Relaxed structures: Ba3HfTi2O9

The amount of N in Ba3HfTi2O9 was varied, by putting it in place of one O atom (next to 2 Ti) in cells of 30 and 15 atoms. In each cell the atoms and the lattice relaxed.

Ba3HfTi2O9 (Amm2), relaxed in r2SCAN (VASP):
{"group": "Amm2", "cell": {"a": 12.046, "b": 5.801, "c": 5.831}, "sites": [["Ba", "2b", 0.5, 0, 0.0064], ["Ba", "4c", 0.1732, 0, 0.0005], ["Hf", "2a", 0, 0, 0.4943], ["O", "2b", 0.5, 0, 0.4827], ["O", "4c", 0.1745, 0, 0.4859], ["O", "4d", 0, 0.2496, 0.743], ["O", "8f", 0.3364, 0.2413, 0.7317], ["Ti", "4c", 0.3367, 0, 0.5221]]}

Ba3HfTi2O9 (Amm2), relaxed in PBEsol (VASP):
{"group": "Amm2", "cell": {"a": 11.975, "b": 5.765, "c": 5.794}, "sites": [["Ba", "2b", 0.5, 0, 0.007], ["Ba", "4c", 0.1736, 0, 0.0009], ["Hf", "2a", 0, 0, 0.4942], ["O", "2b", 0.5, 0, 0.4816], ["O", "4c", 0.1748, 0, 0.4849], ["O", "4d", 0, 0.2497, 0.7428], ["O", "8f", 0.3366, 0.2423, 0.7326], ["Ti", "4c", 0.3369, 0, 0.5215]]}

N substituting for O (next to 2 Ti) in Ba3HfTi2O9 (Amm2), 5.56% N, spin-polarized, relaxed in r2SCAN (VASP):
{"group": "Imm2", "cell": {"a": 5.796, "b": 24.227, "c": 5.84}, "sites": [["Ba", "2a", 0, 0, 0.9928], ["Ba", "2b", 0, 0.5, 0.9928], ["Ba", "4d", 0, 0.1637, 0.9998], ["Ba", "4d", 0, 0.3362, 0.9992], ["Hf", "4d", 0, 0.2496, 0.5062], ["N", "2b", 0, 0.5, 0.5194], ["O", "2a", 0, 0, 0.5147], ["O", "4d", 0, 0.1627, 0.5143], ["O", "4d", 0, 0.3361, 0.5162], ["O", "8e", 0.2406, 0.4179, 0.2662], ["O", "8e", 0.2418, 0.0825, 0.269], ["O", "8e", 0.2495, 0.2501, 0.2575], ["Ti", "4d", 0, 0.0818, 0.4779], ["Ti", "4d", 0, 0.4166, 0.478]]}

N substituting for O (next to 2 Ti) in Ba3HfTi2O9 (Amm2), 5.56% N, spin-polarized, relaxed in PBEsol (VASP):
{"group": "Imm2", "cell": {"a": 5.76, "b": 24.096, "c": 5.791}, "sites": [["Ba", "2a", 0, 0, 0.9944], ["Ba", "2b", 0, 0.5, 0.9949], ["Ba", "4d", 0, 0.1635, 0.9997], ["Ba", "4d", 0, 0.3365, 0.9987], ["Hf", "4d", 0, 0.2498, 0.506], ["N", "2b", 0, 0.5, 0.5165], ["O", "2a", 0, 0, 0.5173], ["O", "4d", 0, 0.1625, 0.5136], ["O", "4d", 0, 0.3362, 0.5178], ["O", "8e", 0.2425, 0.0821, 0.2674], ["O", "8e", 0.2431, 0.4176, 0.2658], ["O", "8e", 0.2497, 0.2503, 0.2574], ["Ti", "4d", 0, 0.0818, 0.4793], ["Ti", "4d", 0, 0.4171, 0.4788]]}

N substituting for O (next to 2 Ti) in Ba3HfTi2O9 (Amm2), 11.1% N, spin-polarized, relaxed in r2SCAN (VASP):
{"group": "Amm2", "cell": {"a": 12.187, "b": 5.792, "c": 5.825}, "sites": [["Ba", "2b", 0.5, 0, 0.003], ["Ba", "4c", 0.1718, 0, 0.0001], ["Hf", "2a", 0, 0, 0.4941], ["N", "2b", 0.5, 0, 0.4847], ["O", "4c", 0.1724, 0, 0.4858], ["O", "4d", 0, 0.2496, 0.7428], ["O", "8f", 0.335, 0.2423, 0.7335], ["Ti", "4c", 0.334, 0, 0.5199]]}

N substituting for O (next to 2 Ti) in Ba3HfTi2O9 (Amm2), 11.1% N, spin-polarized, relaxed in PBEsol (VASP):
{"group": "Amm2", "cell": {"a": 12.11, "b": 5.759, "c": 5.781}, "sites": [["Ba", "2b", 0.5, 0, 0.0024], ["Ba", "4c", 0.1722, 0, 0.0005], ["Hf", "2a", 0, 0, 0.4941], ["N", "2b", 0.5, 0, 0.4843], ["O", "4c", 0.1728, 0, 0.4848], ["O", "4d", 0, 0.2498, 0.7428], ["O", "8f", 0.3353, 0.2435, 0.7344], ["Ti", "4c", 0.3348, 0, 0.5194]]}
